Computed properties of SnMoS4 (Pmmn)

The starting structure is that of MoS2 (P6_3/mmc), with 1/2 of the Mo replaced by Sn in one ordered arrangement.

How was it computed?
VASP relaxed the cell in PBE+D3(BJ), with PBE PAW potentials (S, Mo_sv, Sn_d), a 450 eV cutoff, Gaussian smearing of 0.1 eV.

Computing times, on virtual CPUs of a shared server
Method | k-points | One run
PBE+D3(BJ) (VASP) | 10×3×5 | 3.6 min on 2 CPUs
One run is the wall time to compute the 12-atom cell from scratch, at fixed geometry with those k-points, plus any analysis of its bands, orbitals and charges, which differs between methods.

The density of states is a broadened average over interpolated bands, and can be 20% or more from the value at the Fermi level itself. The formation energy's elemental references include the S8 molecule. The k-mesh alone can make changes of about 3% in the density of states, so its trend here is hardly resolved.

Where are the atoms?
The crystal is orthorhombic (Pmmn). Its primitive cell in fractional coordinates:
a, b, c = 3.346, 11.518, 6.212 Å; α, β, γ = 90°, 90°, 90°
S 0.5 0.3684 0.5484
S 0 0.1316 0.4516
S 0.5 0.6316 0.5484
S 0 0.8684 0.4516
S 0 0.364 0.1136
S 0.5 0.136 0.8864
S 0 0.636 0.1136
S 0.5 0.864 0.8864
Mo 0.5 0 0.5931
Mo 0 0.5 0.4069
Sn 0 0 0.0909
Sn 0.5 0.5 0.9091

What does the calculation predict?
Property | PBE+D3(BJ)
Formation energy (eV/atom) | −0.445
Volume per atom (Å³) | 19.95
Density of states within 0.4 eV of E_F (states/eV per atom) | 0.37

It has no band gap in PBE+D3(BJ), and the states at the Fermi level are mainly Mo d and S p.